PbGe11 (C222)

This crystal was built from SnGe11 (C222; itself made from Ge by substitution) by replacing Sn by Pb.

Structure relaxed by r2SCAN in the program VASP. Also run on that structure: MVS (VASP). Relaxed separately: the machine-learned potential SevenNet-0.

Computing times, on virtual CPUs of a shared AMD EPYC server
Method | k-points | One run
r2SCAN (VASP) | 6×6×6 | not given
r2SCAN (GPAW) | 6×6×6 | 10 min on 8 CPUs
MVS (VASP) | 6×6×6 | not given
SevenNet-0 | n/a | under 1 s on 1 CPU
One run is the wall time to compute the 12-atom cell from scratch, at fixed geometry with those k-points, plus any analysis of its bands, orbitals and charges, which differs between methods.

Spin-orbit coupling is left out of the properties listed below, though the crystal holds Pb. MVS is the meta-GGA “made very simple”, a forerunner of SCAN. The density of states is a broadened average over interpolated bands, and can be 20% or more from the value at the Fermi level itself.

data_PbGe11
_symmetry_space_group_name_H-M 'C222'
_symmetry_Int_Tables_number 21
_cell_length_a 5.782
_cell_length_b 17.345
_cell_length_c 5.782
_cell_angle_alpha 90
_cell_angle_beta 90
_cell_angle_gamma 90
loop_
_atom_site_label
_atom_site_fract_x
_atom_site_fract_y
_atom_site_fract_z
Ge1 0.25 0.25 0.7417
Ge2 0 0.1706 0
Ge3 0.2633 0.0886 0.2343
Ge4 0 0.5 0
Ge5 0 0.3325 0.5
Pb1 0 0 0.5

Band gap (eV): r2SCAN gives 0.00, MVS gives 0.75
Formation energy (eV/atom): r2SCAN gives 0.067, SevenNet-0 gives 0.059
Volume per atom (Å³): r2SCAN gives 24.16, SevenNet-0 gives 25.63
Bulk modulus (GPa): SevenNet-0 gives 42
Density of states within 0.4 eV of E_F (states/eV per atom): r2SCAN gives 0.04

It has no band gap in r2SCAN, and the states at the Fermi level are mainly Ge p and Ge s. The tight-binding model GFN1-xTB disagrees on the bulk modulus, giving 66 GPa.

At 0 K, SevenNet-0 finds no imaginary vibration in a supercell of 24 atoms. In r2SCAN it is unstable against its elements.